Relaxed structures: Sc2C

Hydrostatic pressure was applied to Sc2C. The atoms and the lattice relaxed at each pressure.

Sc2C (P-3m1), relaxed in optB88-vdW (VASP):
{"group": "P-3m1", "cell": {"a": 3.313, "c": 5.62}, "sites": [["C", "1a", 0, 0, 0], ["Sc", "2d", "1/3", "2/3", 0.2196]]}

Sc2C (P-3m1), relaxed in LAK (VASP):
{"group": "P-3m1", "cell": {"a": 3.353, "c": 5.676}, "sites": [["C", "1a", 0, 0, 0], ["Sc", "2d", "1/3", "2/3", 0.2193]]}

Sc2C (P-3m1), relaxed in HISS (our DFT code):
{"group": "P-3m1", "cell": {"a": 3.321, "c": 5.64}, "sites": [["C", "1a", 0, 0, 0], ["Sc", "2d", "1/3", "2/3", 0.2174]]}

Sc2C (P-3m1), at 4 GPa, relaxed in r2SCAN (VASP):
{"group": "P-3m1", "cell": {"a": 3.286, "c": 5.552}, "sites": [["C", "1a", 0, 0, 0], ["Sc", "2d", "1/3", "2/3", 0.2224]]}

Sc2C (P-3m1), at 4 GPa, relaxed in PBEsol (GPAW):
{"group": "P-3m1", "cell": {"a": 3.244, "c": 5.493}, "sites": [["C", "1a", 0, 0, 0], ["Sc", "2d", "1/3", "2/3", 0.2228]]}

Sc2C (P-3m1), at 4 GPa, relaxed in HISS (our DFT code):
{"group": "P-3m1", "cell": {"a": 3.278, "c": 5.54}, "sites": [["C", "1a", 0, 0, 0], ["Sc", "2d", "1/3", "2/3", 0.2213]]}

Sc2C (P-3m1), at 4 GPa, relaxed in HSE06 (our DFT code):
{"group": "P-3m1", "cell": {"a": 3.276, "c": 5.541}, "sites": [["C", "1a", 0, 0, 0], ["Sc", "2d", "1/3", "2/3", 0.2219]]}

Sc2C (P-3m1), at 4 GPa, relaxed in LDA (CP2K):
{"group": "P-3m1", "cell": {"a": 3.214, "c": 5.453}, "sites": [["C", "1a", 0, 0, 0], ["Sc", "2d", "1/3", "2/3", 0.2226]]}

Sc2C (P-3m1), at 8 GPa, relaxed in r2SCAN (VASP):
{"group": "P-3m1", "cell": {"a": 3.247, "c": 5.464}, "sites": [["C", "1a", 0, 0, 0], ["Sc", "2d", "1/3", "2/3", 0.2259]]}

Sc2C (P-3m1), at 8 GPa, relaxed in PBEsol (GPAW):
{"group": "P-3m1", "cell": {"a": 3.207, "c": 5.4}, "sites": [["C", "1a", 0, 0, 0], ["Sc", "2d", "1/3", "2/3", 0.2266]]}

Sc2C (P-3m1), at 8 GPa, relaxed in HISS (our DFT code):
{"group": "P-3m1", "cell": {"a": 3.242, "c": 5.462}, "sites": [["C", "1a", 0, 0, 0], ["Sc", "2d", "1/3", "2/3", 0.2243]]}

Sc2C (P-3m1), at 8 GPa, relaxed in HSE06 (our DFT code):
{"group": "P-3m1", "cell": {"a": 3.238, "c": 5.458}, "sites": [["C", "1a", 0, 0, 0], ["Sc", "2d", "1/3", "2/3", 0.2252]]}

Sc2C (P-3m1), at 8 GPa, relaxed in LDA (CP2K):
{"group": "P-3m1", "cell": {"a": 3.179, "c": 5.362}, "sites": [["C", "1a", 0, 0, 0], ["Sc", "2d", "1/3", "2/3", 0.2264]]}

Sc2C (P-3m1), at 16 GPa, relaxed in r2SCAN (VASP):
{"group": "P-3m1", "cell": {"a": 3.183, "c": 5.329}, "sites": [["C", "1a", 0, 0, 0], ["Sc", "2d", "1/3", "2/3", 0.2311]]}

Sc2C (P-3m1), at 16 GPa, relaxed in PBEsol (GPAW):
{"group": "P-3m1", "cell": {"a": 3.145, "c": 5.258}, "sites": [["C", "1a", 0, 0, 0], ["Sc", "2d", "1/3", "2/3", 0.2325]]}

Sc2C (P-3m1), at 16 GPa, relaxed in optB88-vdW (VASP):
{"group": "P-3m1", "cell": {"a": 3.166, "c": 5.271}, "sites": [["C", "1a", 0, 0, 0], ["Sc", "2d", "1/3", "2/3", 0.2338]]}

Sc2C (P-3m1), at 16 GPa, relaxed in LAK (VASP):
{"group": "P-3m1", "cell": {"a": 3.208, "c": 5.366}, "sites": [["C", "1a", 0, 0, 0], ["Sc", "2d", "1/3", "2/3", 0.2312]]}

Sc2C (P-3m1), at 16 GPa, relaxed in HISS (our DFT code):
{"group": "P-3m1", "cell": {"a": 3.178, "c": 5.337}, "sites": [["C", "1a", 0, 0, 0], ["Sc", "2d", "1/3", "2/3", 0.2292]]}

Sc2C (P-3m1), at 16 GPa, relaxed in HSE06 (our DFT code):
{"group": "P-3m1", "cell": {"a": 3.174, "c": 5.327}, "sites": [["C", "1a", 0, 0, 0], ["Sc", "2d", "1/3", "2/3", 0.2303]]}

Sc2C (P-3m1), at 16 GPa, relaxed in LDA (CP2K):
{"group": "P-3m1", "cell": {"a": 3.119, "c": 5.222}, "sites": [["C", "1a", 0, 0, 0], ["Sc", "2d", "1/3", "2/3", 0.2323]]}
